Relaxed structures: CeCo2Si2

One point defect at a time was put into CeCo2Si2: Si vacancy; Ce vacancy; Co-on-Ce antisite. The perfect cell has 25 atoms. Its lattice was held, and the atoms relaxed.

A neutral Si vacancy in CeCo2Si2 (I4/mmm), 25-atom cell, relaxed in PBEsol:
{"group": "I4", "cell": {"a": 8.679, "c": 9.727}, "sites": [["Ce", "2a", 0, 0, 0.8027], ["Ce", "8c", 0.0977, 0.7095, 0.2962], ["Co", "4b", 0, 0.5, 0.0499], ["Co", "8c", 0.0996, 0.2019, 0.5523], ["Co", "8c", 0.1011, 0.2004, 0.048], ["Si", "2a", 0, 0, 0.4384], ["Si", "8c", 0.0987, 0.6991, 0.9313], ["Si", "8c", 0.1005, 0.6989, 0.6695]]}

A neutral Ce vacancy in CeCo2Si2 (I4/mmm), 25-atom cell, relaxed in PBEsol:
{"group": "I4/m", "cell": {"a": 8.679, "c": 9.727}, "sites": [["Ce", "8h", 0.098, 0.6967, 0.5], ["Co", "4d", 0, 0.5, 0.25], ["Co", "16i", 0.0997, 0.2003, 0.2533], ["Si", "4e", 0, 0, 0.3719], ["Si", "16i", 0.0988, 0.7052, 0.1309]]}

A neutral Co-on-Ce antisite in CeCo2Si2 (I4/mmm), 25-atom cell, relaxed in PBEsol:
25
Lattice="5.8221 1.9407 4.8636 1.9407 -5.8221 -4.8636 -1.9407 5.8221 -4.8636" pbc="T T T"
Co -0.05 1.929 -7.293
Co 1.875 -0.006 -7.244
Ce 1.922 -1.943 -4.865
Ce 1.898 1.95 -4.865
Si 3.812 -3.926 -3.612
Si 3.847 0.033 -3.593
Si -0.057 3.899 -3.601
Si 3.85 3.862 -3.577
Co 1.875 -0.006 -2.486
Co 3.829 -1.943 -2.442
Co 5.774 0.02 -2.433
Co -0.05 1.929 -2.437
Co 3.821 1.942 -2.399
Co 1.889 3.879 -2.425
Si 5.791 -1.96 -1.29
Si 1.883 -1.923 -1.265
Si 1.871 1.896 -1.255
Si 1.907 5.855 -1.273
Si 5.753 1.947 -1.241
Co 1.11 -0.033 -0.002
Ce 3.83 -0.04 -0.002
Ce 3.813 3.912 -0.002
Si 5.753 1.947 1.238
Co 5.774 0.02 2.429
Co 3.821 1.942 2.396
